Relaxed structures: In2Ga2AsP2Sb

Biaxial strain was applied to In2Ga2AsP2Sb in the (100) plane. Positive strain is tensile. Indices refer to the conventional cell of the ordered crystal (P2). The atoms and the rest of the lattice relaxed, so that the only stress is the imposed one.

In2Ga2AsP2Sb (P2), relaxed in HISS (our DFT code):
{"group": "P2", "cell": {"a": 5.841, "b": 5.891, "c": 5.853, "beta": 90.27}, "sites": [["As", "1c", 0.5, 0.7686, 0], ["Ga", "2e", 0.2579, 0.9932, 0.7322], ["In", "2e", 0.2577, 0.5086, 0.2653], ["P", "1b", 0, 0.7683, 0.5], ["P", "1d", 0.5, 0.2292, 0.5], ["Sb", "1a", 0, 0.2305, 0]]}

In2Ga2AsP2Sb (P2), -2% biaxial strain in the (100) plane, relaxed in r2SCAN (our DFT code):
{"group": "P2", "cell": {"a": 5.772, "b": 5.813, "c": 5.99, "beta": 90.26}, "sites": [["As", "1b", 0, 0.2302, 0.5], ["Ga", "2e", 0.268, 0.0071, 0.7422], ["In", "2e", 0.266, 0.4911, 0.2582], ["P", "1c", 0.5, 0.2304, 0], ["P", "1d", 0.5, 0.7728, 0.5], ["Sb", "1a", 0, 0.7702, 0]]}

In2Ga2AsP2Sb (P2), -2% biaxial strain in the (100) plane, relaxed in PBEsol (our DFT code):
{"group": "P2", "cell": {"a": 5.755, "b": 5.79, "c": 5.971, "beta": 90.25}, "sites": [["As", "1b", 0, 0.2299, 0.5], ["Ga", "2e", 0.2688, 0.0073, 0.7421], ["In", "2e", 0.2662, 0.4911, 0.2583], ["P", "1c", 0.5, 0.2308, 0], ["P", "1d", 0.5, 0.7722, 0.5], ["Sb", "1a", 0, 0.7704, 0]]}

In2Ga2AsP2Sb (P2), -2% biaxial strain in the (100) plane, relaxed in HISS (our DFT code):
{"group": "P2", "cell": {"a": 5.736, "b": 5.774, "c": 5.951, "beta": 90.27}, "sites": [["As", "1b", 0, 0.231, 0.5], ["Ga", "2e", 0.2678, 0.007, 0.7424], ["In", "2e", 0.266, 0.4913, 0.2581], ["P", "1c", 0.5, 0.2316, 0], ["P", "1d", 0.5, 0.7715, 0.5], ["Sb", "1a", 0, 0.7693, 0]]}

In2Ga2AsP2Sb (P2), -2% biaxial strain in the (100) plane, relaxed in LDA (CP2K):
{"group": "P2", "cell": {"a": 5.715, "b": 5.751, "c": 5.929, "beta": 90.22}, "sites": [["As", "1b", 0, 0.2295, 0.5], ["Ga", "2e", 0.2683, 0.0071, 0.743], ["In", "2e", 0.266, 0.4914, 0.2587], ["P", "1c", 0.5, 0.2312, 0], ["P", "1d", 0.5, 0.7728, 0.5], ["Sb", "1a", 0, 0.7695, 0]]}

In2Ga2AsP2Sb (P2), -1% biaxial strain in the (100) plane, relaxed in r2SCAN (our DFT code):
{"group": "P2", "cell": {"a": 5.831, "b": 5.872, "c": 5.934, "beta": 90.26}, "sites": [["As", "1b", 0, 0.2303, 0.5], ["Ga", "2e", 0.2679, 0.007, 0.7421], ["In", "2e", 0.2658, 0.4912, 0.2581], ["P", "1c", 0.5, 0.2306, 0], ["P", "1d", 0.5, 0.7726, 0.5], ["Sb", "1a", 0, 0.77, 0]]}

In2Ga2AsP2Sb (P2), -1% biaxial strain in the (100) plane, relaxed in PBEsol (our DFT code):
{"group": "P2", "cell": {"a": 5.813, "b": 5.849, "c": 5.913, "beta": 90.28}, "sites": [["As", "1b", 0, 0.2301, 0.5], ["Ga", "2e", 0.2687, 0.0072, 0.742], ["In", "2e", 0.2659, 0.4911, 0.2582], ["P", "1c", 0.5, 0.231, 0], ["P", "1d", 0.5, 0.7719, 0.5], ["Sb", "1a", 0, 0.7705, 0]]}

In2Ga2AsP2Sb (P2), -1% biaxial strain in the (100) plane, relaxed in HISS (our DFT code):
{"group": "P2", "cell": {"a": 5.795, "b": 5.833, "c": 5.896, "beta": 90.27}, "sites": [["As", "1b", 0, 0.2312, 0.5], ["Ga", "2e", 0.2678, 0.0069, 0.7422], ["In", "2e", 0.2656, 0.4913, 0.2579], ["P", "1c", 0.5, 0.2316, 0], ["P", "1d", 0.5, 0.7711, 0.5], ["Sb", "1a", 0, 0.7695, 0]]}

In2Ga2AsP2Sb (P2), -1% biaxial strain in the (100) plane, relaxed in LDA (CP2K):
{"group": "P2", "cell": {"a": 5.773, "b": 5.809, "c": 5.871, "beta": 90.25}, "sites": [["As", "1b", 0, 0.2298, 0.5], ["Ga", "2e", 0.2684, 0.0069, 0.743], ["In", "2e", 0.2657, 0.4914, 0.2586], ["P", "1c", 0.5, 0.2316, 0], ["P", "1d", 0.5, 0.7723, 0.5], ["Sb", "1a", 0, 0.7697, 0]]}

In2Ga2AsP2Sb (P2), +1% biaxial strain in the (100) plane, relaxed in r2SCAN (our DFT code):
{"group": "P2", "cell": {"a": 5.819, "b": 5.991, "c": 5.949, "beta": 90.25}, "sites": [["As", "1c", 0.5, 0.7693, 0], ["Ga", "2e", 0.2579, 0.9931, 0.7322], ["In", "2e", 0.258, 0.5086, 0.2652], ["P", "1b", 0, 0.7691, 0.5], ["P", "1d", 0.5, 0.2279, 0.5], ["Sb", "1a", 0, 0.2302, 0]]}

In2Ga2AsP2Sb (P2), +1% biaxial strain in the (100) plane, relaxed in PBEsol (our DFT code):
{"group": "P2", "cell": {"a": 5.792, "b": 5.967, "c": 5.931, "beta": 90.31}, "sites": [["As", "1c", 0.5, 0.7694, 0], ["Ga", "2e", 0.2582, 0.993, 0.7312], ["In", "2e", 0.2579, 0.5088, 0.2654], ["P", "1b", 0, 0.7687, 0.5], ["P", "1d", 0.5, 0.2287, 0.5], ["Sb", "1a", 0, 0.2294, 0]]}

In2Ga2AsP2Sb (P2), +1% biaxial strain in the (100) plane, relaxed in HISS (our DFT code):
{"group": "P2", "cell": {"a": 5.784, "b": 5.951, "c": 5.912, "beta": 90.27}, "sites": [["As", "1c", 0.5, 0.7685, 0], ["Ga", "2e", 0.2579, 0.9932, 0.7323], ["In", "2e", 0.2576, 0.5085, 0.265], ["P", "1b", 0, 0.7682, 0.5], ["P", "1d", 0.5, 0.2294, 0.5], ["Sb", "1a", 0, 0.2306, 0]]}

In2Ga2AsP2Sb (P2), +1% biaxial strain in the (100) plane, relaxed in LDA (CP2K):
{"group": "P2", "cell": {"a": 5.751, "b": 5.927, "c": 5.889, "beta": 90.28}, "sites": [["As", "1c", 0.5, 0.7691, 0], ["Ga", "2e", 0.2579, 0.9932, 0.7321], ["In", "2e", 0.2578, 0.5085, 0.2655], ["P", "1b", 0, 0.769, 0.5], ["P", "1d", 0.5, 0.2284, 0.5], ["Sb", "1a", 0, 0.2301, 0]]}

In2Ga2AsP2Sb (P2), +2% biaxial strain in the (100) plane, relaxed in r2SCAN (our DFT code):
{"group": "P2", "cell": {"a": 5.76, "b": 6.05, "c": 6.008, "beta": 90.25}, "sites": [["As", "1c", 0.5, 0.7692, 0], ["Ga", "2e", 0.2579, 0.9932, 0.7322], ["In", "2e", 0.2579, 0.5085, 0.2649], ["P", "1b", 0, 0.769, 0.5], ["P", "1d", 0.5, 0.228, 0.5], ["Sb", "1a", 0, 0.2303, 0]]}

In2Ga2AsP2Sb (P2), +2% biaxial strain in the (100) plane, relaxed in PBEsol (our DFT code):
{"group": "P2", "cell": {"a": 5.731, "b": 6.026, "c": 5.99, "beta": 90.3}, "sites": [["As", "1c", 0.5, 0.7693, 0], ["Ga", "2e", 0.2583, 0.9931, 0.7313], ["In", "2e", 0.2578, 0.5087, 0.2651], ["P", "1b", 0, 0.7686, 0.5], ["P", "1d", 0.5, 0.2289, 0.5], ["Sb", "1a", 0, 0.2296, 0]]}

In2Ga2AsP2Sb (P2), +2% biaxial strain in the (100) plane, relaxed in HISS (our DFT code):
{"group": "P2", "cell": {"a": 5.728, "b": 6.01, "c": 5.97, "beta": 90.27}, "sites": [["As", "1c", 0.5, 0.7683, 0], ["Ga", "2e", 0.2579, 0.9933, 0.7323], ["In", "2e", 0.2575, 0.5084, 0.2647], ["P", "1b", 0, 0.768, 0.5], ["P", "1d", 0.5, 0.2295, 0.5], ["Sb", "1a", 0, 0.2307, 0]]}

In2Ga2AsP2Sb (P2), +2% biaxial strain in the (100) plane, relaxed in LDA (CP2K):
{"group": "P2", "cell": {"a": 5.69, "b": 5.986, "c": 5.948, "beta": 90.27}, "sites": [["As", "1c", 0.5, 0.769, 0], ["Ga", "2e", 0.2579, 0.9933, 0.7321], ["In", "2e", 0.2578, 0.5084, 0.2652], ["P", "1b", 0, 0.7688, 0.5], ["P", "1d", 0.5, 0.2286, 0.5], ["Sb", "1a", 0, 0.2303, 0]]}

In2Ga2AsP2Sb (P2), +2% biaxial strain in the (100) plane, other dimensions held, relaxed in r2SCAN (our DFT code):
{"group": "P2", "cell": {"a": 5.877, "b": 6.05, "c": 6.008, "beta": 90.26}, "sites": [["As", "1c", 0.5, 0.7689, 0], ["Ga", "2e", 0.2578, 0.9933, 0.7323], ["In", "2e", 0.2577, 0.5085, 0.2648], ["P", "1b", 0, 0.7687, 0.5], ["P", "1d", 0.5, 0.2283, 0.5], ["Sb", "1a", 0, 0.2304, 0]]}

In2Ga2AsP2Sb (P2), +2% biaxial strain in the (100) plane, other dimensions held, relaxed in PBEsol (our DFT code):
{"group": "P2", "cell": {"a": 5.853, "b": 6.026, "c": 5.99, "beta": 90.33}, "sites": [["As", "1c", 0.5, 0.7689, 0], ["Ga", "2e", 0.2581, 0.9932, 0.7314], ["In", "2e", 0.2575, 0.5087, 0.265], ["P", "1b", 0, 0.7684, 0.5], ["P", "1d", 0.5, 0.2291, 0.5], ["Sb", "1a", 0, 0.2297, 0]]}

In2Ga2AsP2Sb (P2), +2% biaxial strain in the (100) plane, other dimensions held, relaxed in HISS (our DFT code):
{"group": "P2", "cell": {"a": 5.841, "b": 6.01, "c": 5.97, "beta": 90.28}, "sites": [["As", "1c", 0.5, 0.768, 0], ["Ga", "2e", 0.2578, 0.9934, 0.7324], ["In", "2e", 0.2573, 0.5084, 0.2646], ["P", "1b", 0, 0.7678, 0.5], ["P", "1d", 0.5, 0.2298, 0.5], ["Sb", "1a", 0, 0.2308, 0]]}

In2Ga2AsP2Sb (P2), +2% biaxial strain in the (100) plane, other dimensions held, relaxed in LDA (CP2K):
{"group": "P2", "cell": {"a": 5.812, "b": 5.986, "c": 5.948, "beta": 90.31}, "sites": [["As", "1c", 0.5, 0.7686, 0], ["Ga", "2e", 0.2578, 0.9934, 0.7322], ["In", "2e", 0.2574, 0.5084, 0.265], ["P", "1b", 0, 0.7686, 0.5], ["P", "1d", 0.5, 0.2289, 0.5], ["Sb", "1a", 0, 0.2302, 0]]}
